Orthorhombic Ba3Mg2Cd2Au4 from first principles

This crystal was modelled from Ba3Mg4Au4 (Immm) by replacing 50% of the Mg by Cd in an ordered pattern.

Structure relaxed by r2SCAN in the program VASP. Relaxed separately: PBEsol (GPAW) and the machine-learned potential SevenNet-0.

Computing times, on virtual CPUs of a shared Intel Xeon server
Method | k-points | One run
r2SCAN (VASP) | 7×7×7 | not given
r2SCAN (GPAW) | 7×7×7 | 20 min on 8 CPUs
PBEsol (GPAW) | 7×7×7 | 7.7 min on 8 CPUs
v2-sregTM (VASP) | 7×7×7 | not given
SevenNet-0 | n/a | under 1 s on 1 CPU
One run is the wall time to compute the 11-atom cell from scratch, at fixed geometry with those k-points, plus any analysis of its bands, orbitals and charges, which differs between methods.

The density of states is a broadened average over interpolated bands, and can be 20% or more from the value at the Fermi level itself.

The crystal is orthorhombic (Imm2). Its primitive cell in POSCAR format:
Ba3Mg2Cd2Au4
1.0
-4.5416 0 0
0 8.3646 0
2.2708 -4.1823 -7.8495
Mg Cd Ba Au
2 2 3 4
Direct
0.6793 0.9912 0.3585
0.3207 0.6327 0.6415
0.3222 0.0114 0.6445
0.6778 0.3669 0.3555
0 0.0048 0
0.1194 0.6185 0.2388
0.8806 0.3796 0.7612
0.5 0.7146 0
0.5 0.2939 0
0.7767 0.7699 0.5533
0.2233 0.2166 0.4467

Property | Method and value
Formation energy (eV/atom) | r2SCAN gives −0.623, PBEsol gives −0.558, SevenNet-0 gives −0.601
Volume per atom (Å³) | r2SCAN gives 27.11, PBEsol gives 26.17, SevenNet-0 gives 28.23
Bulk modulus (GPa) | SevenNet-0 gives 37
Density of states within 0.4 eV of E_F (states/eV per atom) | r2SCAN gives 0.52, PBEsol gives 0.53

It has no band gap in r2SCAN. OFR2 in the program VASP has no result, as it failed a test of convergence.

At 0 K, SevenNet-0 finds no imaginary vibration in a supercell of 44 atoms. Its r2SCAN energy of mixing from Ba3Mg4Au4 and Ba3Cd4Au4 in the Immm structure is −4 meV/atom.